Relaxed structures: Ti5CN4

Biaxial strain was applied to Ti5CN4 in the (001) plane. Positive strain is tensile. The atoms and the rest of the lattice relaxed, so that the only stress is the imposed one.

Ti5CN4 (I4/m), -0.8% biaxial strain in the (001) plane, relaxed in r2SCAN (VASP):
{"group": "I4/m", "cell": {"a": 6.685, "c": 4.268}, "sites": [["C", "2b", 0, 0, 0.5], ["N", "8h", 0.1006, 0.6997, 0], ["Ti", "2a", 0, 0, 0], ["Ti", "8h", 0.0969, 0.7028, 0.5]]}

Ti5CN4 (I4/m), -0.8% biaxial strain in the (001) plane, relaxed in PBEsol (Quantum ESPRESSO):
{"group": "I4/m", "cell": {"a": 6.628, "c": 4.231}, "sites": [["C", "2b", 0, 0, 0.5], ["N", "8h", 0.1007, 0.6998, 0], ["Ti", "2a", 0, 0, 0], ["Ti", "8h", 0.0979, 0.7016, 0.5]]}

Ti5CN4 (I4/m), -0.8% biaxial strain in the (001) plane, relaxed in PBE (CP2K):
{"group": "I4/m", "cell": {"a": 6.696, "c": 4.273}, "sites": [["C", "2b", 0, 0, 0.5], ["N", "8h", 0.1006, 0.6998, 0], ["Ti", "2a", 0, 0, 0], ["Ti", "8h", 0.097, 0.7026, 0.5]]}

Ti5CN4 (I4/m), +0.8% biaxial strain in the (001) plane, relaxed in r2SCAN (VASP):
{"group": "I4/m", "cell": {"a": 6.793, "c": 4.232}, "sites": [["C", "2b", 0, 0, 0.5], ["N", "8h", 0.1004, 0.6997, 0], ["Ti", "2a", 0, 0, 0], ["Ti", "8h", 0.0957, 0.704, 0.5]]}

Ti5CN4 (I4/m), +0.8% biaxial strain in the (001) plane, relaxed in PBEsol (Quantum ESPRESSO):
{"group": "I4/m", "cell": {"a": 6.735, "c": 4.199}, "sites": [["C", "2b", 0, 0, 0.5], ["N", "8h", 0.1005, 0.6998, 0], ["Ti", "2a", 0, 0, 0], ["Ti", "8h", 0.0971, 0.7025, 0.5]]}

Ti5CN4 (I4/m), +0.8% biaxial strain in the (001) plane, relaxed in PBE (CP2K):
{"group": "I4/m", "cell": {"a": 6.804, "c": 4.237}, "sites": [["C", "2b", 0, 0, 0.5], ["N", "8h", 0.1004, 0.6998, 0], ["Ti", "2a", 0, 0, 0], ["Ti", "8h", 0.0958, 0.7038, 0.5]]}

Ti5CN4 (I4/m), +1.6% biaxial strain in the (001) plane, relaxed in r2SCAN (VASP):
{"group": "I4/m", "cell": {"a": 6.847, "c": 4.216}, "sites": [["C", "2b", 0, 0, 0.5], ["N", "8h", 0.1003, 0.6997, 0], ["Ti", "2a", 0, 0, 0], ["Ti", "8h", 0.095, 0.7047, 0.5]]}

Ti5CN4 (I4/m), +1.6% biaxial strain in the (001) plane, relaxed in PBEsol (Quantum ESPRESSO):
{"group": "I4/m", "cell": {"a": 6.789, "c": 4.185}, "sites": [["C", "2b", 0, 0, 0.5], ["N", "8h", 0.1004, 0.6999, 0], ["Ti", "2a", 0, 0, 0], ["Ti", "8h", 0.0966, 0.703, 0.5]]}

Ti5CN4 (I4/m), +1.6% biaxial strain in the (001) plane, relaxed in PBE (CP2K):
{"group": "I4/m", "cell": {"a": 6.858, "c": 4.222}, "sites": [["C", "2b", 0, 0, 0.5], ["N", "8h", 0.1004, 0.6999, 0], ["Ti", "2a", 0, 0, 0], ["Ti", "8h", 0.0951, 0.7045, 0.5]]}

Ti5CN4 (I4/m), +1.6% biaxial strain in the (001) plane, other dimensions held, relaxed in r2SCAN (VASP):
{"group": "I4/m", "cell": {"a": 6.847, "c": 4.249}, "sites": [["C", "2b", 0, 0, 0.5], ["N", "8h", 0.1004, 0.6997, 0], ["Ti", "2a", 0, 0, 0], ["Ti", "8h", 0.0951, 0.7045, 0.5]]}

Ti5CN4 (I4/m), +1.6% biaxial strain in the (001) plane, other dimensions held, relaxed in PBEsol (Quantum ESPRESSO):
{"group": "I4/m", "cell": {"a": 6.789, "c": 4.215}, "sites": [["C", "2b", 0, 0, 0.5], ["N", "8h", 0.1005, 0.6998, 0], ["Ti", "2a", 0, 0, 0], ["Ti", "8h", 0.0966, 0.7029, 0.5]]}

Ti5CN4 (I4/m), +1.6% biaxial strain in the (001) plane, other dimensions held, relaxed in PBE (CP2K):
{"group": "I4/m", "cell": {"a": 6.858, "c": 4.255}, "sites": [["C", "2b", 0, 0, 0.5], ["N", "8h", 0.1004, 0.6998, 0], ["Ti", "2a", 0, 0, 0], ["Ti", "8h", 0.0952, 0.7044, 0.5]]}
